Relaxed structures: SrAuGe2

In SrAuGe2, every Sr atom was replaced by Ca or Eu. Each began in the structure of SrAuGe2, and the atoms and the lattice relaxed within its symmetry.

SrAuGe2 (Cmcm), relaxed in PBEsol (VASP):
{"group": "Cmcm", "cell": {"a": 4.51, "b": 18.322, "c": 4.35}, "sites": [["Au", "4c", 0, 0.3282, 0.75], ["Ge", "4c", 0, 0.2484, 0.25], ["Ge", "4c", 0, 0.4654, 0.75], ["Sr", "4c", 0, 0.1058, 0.75]]}

CaAuGe2 (Cmcm), unstable to distortion according to a learned potential, relaxed in PBEsol (VASP):
{"group": "Cmcm", "cell": {"a": 4.274, "b": 18.809, "c": 4.176}, "sites": [["Au", "4c", 0, 0.335, 0.25], ["Ca", "4c", 0, 0.101, 0.25], ["Ge", "4c", 0, 0.2484, 0.75], ["Ge", "4c", 0, 0.466, 0.25]]}

CaAuGe2 (Cmcm), held on the lattice of SrAuGe2, relaxed in r2SCAN (VASP):
{"group": "Cmcm", "cell": {"a": 4.586, "b": 18.497, "c": 4.331}, "sites": [["Au", "4c", 0, 0.3304, 0.25], ["Ca", "4c", 0, 0.1063, 0.25], ["Ge", "4c", 0, 0.247, 0.75], ["Ge", "4c", 0, 0.4657, 0.25]]}

CaAuGe2 (Cmcm), held on the lattice of SrAuGe2, relaxed in PBEsol (VASP):
{"group": "Cmcm", "cell": {"a": 4.51, "b": 18.323, "c": 4.35}, "sites": [["Au", "4c", 0, 0.3304, 0.75], ["Ca", "4c", 0, 0.1065, 0.75], ["Ge", "4c", 0, 0.2479, 0.25], ["Ge", "4c", 0, 0.4661, 0.75]]}
